Relaxed structures: ThO2

In ThO2, every Th atom was replaced by Zr or Hf. Each began in the structure of ThO2, and the atoms and the lattice relaxed within its symmetry.

ThO2 (Fm-3m), relaxed in PBEsol+SOC (VASP):
{"group": "Fm-3m", "cell": {"a": 5.56}, "sites": [["O", "8c", 0.25, 0.25, 0.25], ["Th", "4a", 0, 0, 0]]}

ThO2 (Fm-3m), relaxed in TPSS (VASP):
{"group": "Fm-3m", "cell": {"a": 5.608}, "sites": [["O", "8c", 0.25, 0.25, 0.25], ["Th", "4a", 0, 0, 0]]}

ZrO2 (Fm-3m), unstable to distortion according to a learned potential, relaxed in TPSS (VASP):
{"group": "Fm-3m", "cell": {"a": 5.105}, "sites": [["O", "8c", 0.25, 0.25, 0.25], ["Zr", "4a", 0, 0, 0]]}

HfO2 (Fm-3m), unstable to distortion according to a learned potential, relaxed in PBEsol+SOC (VASP):
{"group": "Fm-3m", "cell": {"a": 5.02}, "sites": [["Hf", "4a", 0, 0, 0], ["O", "8c", 0.25, 0.25, 0.25]]}

HfO2 (Fm-3m), unstable to distortion according to a learned potential, relaxed in TPSS (VASP):
{"group": "Fm-3m", "cell": {"a": 5.059}, "sites": [["Hf", "4a", 0, 0, 0], ["O", "8c", 0.25, 0.25, 0.25]]}
